Relaxed structures: HfTa2Nb2C5

Films of HfTa2Nb2C5 were cut with (001), (010) or (100) faces. Each has the bulk's composition, and bare surfaces. Indices refer to the conventional cell of the ordered crystal (C2/m). On the tetragonal axes of the simpler crystal in which Nb and Ta aren't told apart, (001) is of the type {110}, (010) is of the type {001} and (100) is of the type {100}. The in-plane lattice was held at the bulk's, and all atoms relaxed.

The (001) surface of HfTa2Nb2C5 (C2/m), 10.0 Å film, relaxed in r2SCAN:
20
Lattice="5.5114 0.0001 0 -1.8398 4.1103 0 0 0 22.0231" pbc="T T F"
C 0.365 2.63 6.464
Ta 1.267 0.567 6.685
C 3.286 3.938 7.486
Nb 4.26 1.907 7.647
C 2.284 1.022 8.412
Hf 1.475 3.127 8.417
C -0.454 2.263 9.527
Nb 0.453 0.203 9.591
C 2.28 3.487 10.474
Ta 3.177 1.422 10.562
C 1.392 0.623 11.549
Ta 0.496 2.689 11.461
Nb 3.22 3.908 12.432
C 4.127 1.847 12.496
Hf 2.198 0.984 13.606
C 1.388 3.088 13.611
Nb -0.587 2.204 14.376
C 0.386 0.173 14.537
Ta 2.405 3.543 15.338
C 3.307 1.48 15.559

The (001) surface of HfTa2Nb2C5 (C2/m), 10.0 Å film, relaxed in PBEsol:
20
Lattice="5.4776 0.0001 0 -1.8285 4.085 0 0 0 22.0231" pbc="T T F"
C 0.369 2.617 6.489
Ta 1.276 0.571 6.709
C 3.265 3.913 7.501
Nb 4.218 1.888 7.654
Hf 1.45 3.101 8.442
C 2.275 1.018 8.461
C -0.455 2.248 9.533
Nb 0.458 0.205 9.584
Ta 3.159 1.414 10.533
C 2.271 3.468 10.487
C 1.379 0.617 11.536
Ta 0.491 2.672 11.49
Nb 3.192 3.88 12.439
C 4.105 1.837 12.49
Hf 2.2 0.985 13.581
C 1.375 3.067 13.562
Nb -0.568 2.198 14.369
C 0.385 0.172 14.523
Ta 2.374 3.514 15.315
C 3.281 1.469 15.534

The (010) surface of HfTa2Nb2C5 (C2/m), 9.0 Å film, relaxed in r2SCAN:
40
Lattice="7.1161 -0.001 0 -0.0022 7.1155 0 0 0 19.7137" pbc="T T F"
C 4.261 2.176 6.444
C -0.001 3.558 6.446
C 2.853 4.938 6.444
Hf 3.558 -0.001 6.503
C 1.401 0.734 6.474
C 5.713 6.381 6.474
Nb 6.41 1.429 6.635
Ta 2.136 2.853 6.643
Ta 4.978 4.261 6.643
Nb 0.703 5.686 6.635
C 3.558 -0.001 8.668
C 6.42 1.397 8.678
C 2.135 2.836 8.692
C 4.979 4.278 8.692
C 0.694 5.718 8.678
Ta 1.459 0.69 8.793
Nb 4.256 2.118 8.81
Hf -0.001 3.558 8.78
Nb 2.858 4.997 8.81
Ta 5.655 6.425 8.793
Hf 3.558 -0.001 10.933
Nb 6.417 1.439 10.904
Ta 2.098 2.868 10.921
Ta 5.016 4.247 10.921
Nb 0.697 5.676 10.904
C 1.422 0.721 11.022
C 4.253 2.159 11.035
C -0.001 3.558 11.046
C 2.861 4.955 11.035
C 5.691 6.394 11.022
Ta 1.421 0.704 13.07
Nb 4.263 2.127 13.078
Nb 2.851 4.987 13.078
Ta 5.693 6.41 13.07
C 2.156 2.824 13.24
Hf -0.001 3.558 13.211
C 4.958 4.291 13.24
C 3.558 -0.001 13.267
C 6.412 1.38 13.27
C 0.701 5.735 13.27

The (010) surface of HfTa2Nb2C5 (C2/m), 9.0 Å film, relaxed in PBEsol:
40
Lattice="7.0714 -0.0001 0 -0.0013 7.0711 0 0 0 19.7137" pbc="T T F"
Hf 3.536 0 6.526
C 1.39 0.726 6.487
C 4.237 2.16 6.463
C -0.001 3.536 6.455
C 2.833 4.911 6.463
C 5.68 6.345 6.487
Nb 6.367 1.42 6.653
Ta 2.119 2.835 6.658
Ta 4.952 4.236 6.658
Nb 0.703 5.651 6.653
C 3.536 0 8.68
C 6.377 1.39 8.695
C 2.124 2.821 8.705
C 4.946 4.25 8.705
C 0.694 5.681 8.695
Ta 1.447 0.69 8.796
Nb 4.232 2.108 8.809
Hf -0.001 3.536 8.784
Nb 2.839 4.963 8.809
Ta 5.623 6.381 8.796
Hf 3.536 0 10.929
Nb 6.375 1.428 10.905
Ta 2.088 2.846 10.918
Ta 4.982 4.225 10.918
Nb 0.695 5.643 10.905
C 1.411 0.715 11.008
C 4.23 2.146 11.019
C -0.001 3.536 11.034
C 2.84 4.925 11.019
C 5.659 6.356 11.008
Ta 1.417 0.701 13.056
Nb 4.239 2.116 13.061
Nb 2.831 4.955 13.061
Ta 5.654 6.37 13.056
C 2.145 2.809 13.227
Hf -0.001 3.536 13.188
C 4.926 4.262 13.227
C 3.536 0 13.258
C 6.369 1.375 13.25
C 0.701 5.696 13.25

The (100) surface of HfTa2Nb2C5 (C2/m), 10.6 Å film, relaxed in r2SCAN:
30
Lattice="7.1155 0 0 0 4.5032 0 0 0 22.9106" pbc="T T F"
C 2.95 0 6.453
Ta 3.019 2.252 6.678
C 4.935 2.252 7.229
Nb 4.936 0 7.399
C 7.058 0 7.881
Hf 7.035 2.252 7.93
Nb 1.956 0 8.532
C 2.173 2.252 8.548
C 4.275 0 9.326
Ta 4.273 2.252 9.44
C 6.384 2.252 10.011
Ta 6.414 0 10.139
C 1.407 0 10.706
Nb 1.415 2.252 10.669
Hf 3.557 0 11.455
C 3.557 2.252 11.455
C 5.706 0 12.204
Nb 5.698 2.252 12.242
Ta 0.699 0 12.772
C 0.729 2.252 12.9
Ta 2.84 2.252 13.47
C 2.838 0 13.584
Nb 5.157 0 14.378
C 4.94 2.252 14.363
C 0.055 0 15.029
Hf 0.079 2.252 14.981
Nb 2.178 0 15.511
C 2.178 2.252 15.682
Ta 4.095 2.252 16.233
C 4.163 0 16.458

The (100) surface of HfTa2Nb2C5 (C2/m), 10.6 Å film, relaxed in PBEsol:
30
Lattice="7.0711 0 0 0 4.4756 0 0 0 22.9106" pbc="T T F"
C 2.921 0 6.48
Ta 2.988 2.238 6.702
C 4.911 2.238 7.24
Nb 4.908 0 7.411
C 7.015 0 7.905
Hf 7.005 2.238 7.95
Nb 1.973 0 8.563
C 2.161 2.238 8.581
C 4.242 0 9.336
Ta 4.244 2.238 9.432
C 6.351 2.238 10.025
Ta 6.37 0 10.129
C 1.397 0 10.713
Nb 1.412 2.238 10.681
Hf 3.534 0 11.455
C 3.534 2.238 11.455
C 5.672 0 12.197
Nb 5.656 2.238 12.229
Ta 0.699 0 12.781
C 0.718 2.238 12.886
Ta 2.825 2.238 13.479
C 2.827 0 13.574
Nb 5.095 0 14.348
C 4.908 2.238 14.33
C 0.053 0 15.006
Hf 0.063 2.238 14.961
Nb 2.161 0 15.5
C 2.158 2.238 15.671
Ta 4.08 2.238 16.209
C 4.148 0 16.431
